Relaxed structures: W2Se3Te

The amount of P in W2Se3Te was varied, by putting it in place of one Te atom in cells of 54 and 24 atoms. In each cell the atoms and the lattice relaxed.

P substituting for Te in W2Se3Te (P3m1), 11.1% P, spin-polarized, relaxed in PBE+D3(BJ):
{"group": "R3m", "cell": {"a": 9.977, "c": 38.896}, "sites": [["P", "3a", 0, 0, 0.6206], ["Se", "3a", 0, 0, 0.2042], ["Se", "3a", 0, 0, 0.5354], ["Se", "3a", 0, 0, 0.8715], ["Se", "9b", 0.1104, 0.2208, 0.7085], ["Se", "9b", 0.1107, 0.5553, 0.1276], ["Se", "9b", 0.1109, 0.5555, 0.4611], ["Se", "9b", 0.111, 0.5555, 0.042], ["Se", "9b", 0.1111, 0.5555, 0.7943], ["Se", "9b", 0.1111, 0.5555, 0.7086], ["Se", "18c", 0.0002, 0.3334, 0.2045], ["Te", "3a", 0, 0, 0.2959], ["Te", "3a", 0, 0, 0.9625], ["Te", "18c", 0.0003, 0.329, 0.629], ["W", "3a", 0, 0, 0.0848], ["W", "3a", 0, 0, 0.4182], ["W", "3a", 0, 0, 0.7516], ["W", "9b", 0.1072, 0.2143, 0.5797], ["W", "9b", 0.1103, 0.5551, 0.5803], ["W", "9b", 0.1108, 0.2216, 0.2467], ["W", "18c", 0.0002, 0.3338, 0.4181]]}

P substituting for Te in W2Se3Te (P3m1), 25% P, spin-polarized, relaxed in PBE+D3(BJ):
{"group": "P3m1", "cell": {"a": 6.635, "c": 12.902}, "sites": [["P", "1c", "2/3", "1/3", 0.8666], ["Se", "1a", 0, 0, 0.1242], ["Se", "1a", 0, 0, 0.3824], ["Se", "1c", "2/3", "1/3", 0.6075], ["Se", "3d", 0.0008, 0.5004, 0.3826], ["Se", "3d", 0.1673, 0.3345, 0.6162], ["Se", "3d", 0.5011, 0.0022, 0.1235], ["Te", "3d", 0.1674, 0.3348, 0.8894], ["W", "1a", 0, 0, 0.7421], ["W", "1c", "2/3", "1/3", 0.2538], ["W", "3d", 0.167, 0.334, 0.2528], ["W", "3d", 0.5077, 0.0154, 0.7433]]}
